Relaxed structures: GeSi3

In GeSi3, every Si atom was replaced by Sn or Pb. Each began in the structure of GeSi3, and the atoms and the lattice relaxed within its symmetry.

GeSi3 (I-42d), relaxed in r2SCAN (our DFT code):
{"group": "I-42d", "cell": {"a": 5.494, "c": 10.987}, "sites": [["Ge", "4b", 0, 0, 0.5], ["Si", "4a", 0, 0, 0], ["Si", "8d", 0.2432, 0.75, 0.125]]}

GeSi3 (I-42d), relaxed in LAK (VASP):
{"group": "I-42d", "cell": {"a": 5.538, "c": 11.072}, "sites": [["Ge", "4b", 0, 0, 0.5], ["Si", "4a", 0, 0, 0], ["Si", "8d", 0.2404, 0.75, 0.125]]}

GeSi3 (I-42d), relaxed in LDA (CP2K):
{"group": "I-42d", "cell": {"a": 5.434, "c": 10.87}, "sites": [["Ge", "4b", 0, 0, 0.5], ["Si", "4a", 0, 0, 0], ["Si", "8d", 0.2437, 0.75, 0.125]]}

GeSn3 (I-42d), relaxed in r2SCAN (our DFT code):
{"group": "I-42d", "cell": {"a": 6.355, "c": 12.652}, "sites": [["Ge", "4b", 0, 0, 0.5], ["Sn", "4a", 0, 0, 0], ["Sn", "8d", 0.2274, 0.75, 0.625]]}

GeSn3 (I-42d), relaxed in PBEsol (our DFT code):
{"group": "I-42d", "cell": {"a": 6.334, "c": 12.609}, "sites": [["Ge", "4b", 0, 0, 0.5], ["Sn", "4a", 0, 0, 0], ["Sn", "8d", 0.2275, 0.75, 0.625]]}

GeSn3 (I-42d), relaxed in HSE06 (our DFT code):
{"group": "I-42d", "cell": {"a": 6.348, "c": 12.641}, "sites": [["Ge", "4b", 0, 0, 0.5], ["Sn", "4a", 0, 0, 0], ["Sn", "8d", 0.228, 0.75, 0.625]]}

GeSn3 (I-42d), relaxed in LDA (CP2K):
{"group": "I-42d", "cell": {"a": 6.221, "c": 12.397}, "sites": [["Ge", "4b", 0, 0, 0.5], ["Sn", "4a", 0, 0, 0], ["Sn", "8d", 0.2291, 0.75, 0.625]]}

GePb3 (I-42d), relaxed in PBEsol (our DFT code):
{"group": "I-42d", "cell": {"a": 6.638, "c": 13.12}, "sites": [["Ge", "4b", 0, 0, 0.5], ["Pb", "4a", 0, 0, 0], ["Pb", "8d", 0.2193, 0.75, 0.625]]}

GePb3 (I-42d), relaxed in LAK (VASP):
{"group": "I-42d", "cell": {"a": 6.876, "c": 13.574}, "sites": [["Ge", "4b", 0, 0, 0.5], ["Pb", "4a", 0, 0, 0], ["Pb", "8d", 0.2185, 0.75, 0.625]]}

GePb3 (I-42d), relaxed in HSE06 (our DFT code):
{"group": "I-42d", "cell": {"a": 6.656, "c": 13.176}, "sites": [["Ge", "4b", 0, 0, 0.5], ["Pb", "4a", 0, 0, 0], ["Pb", "8d", 0.22, 0.75, 0.625]]}

GePb3 (I-42d), relaxed in LDA (CP2K):
{"group": "I-42d", "cell": {"a": 6.433, "c": 12.772}, "sites": [["Ge", "4b", 0, 0, 0.5], ["Pb", "4a", 0, 0, 0], ["Pb", "8d", 0.2233, 0.75, 0.625]]}
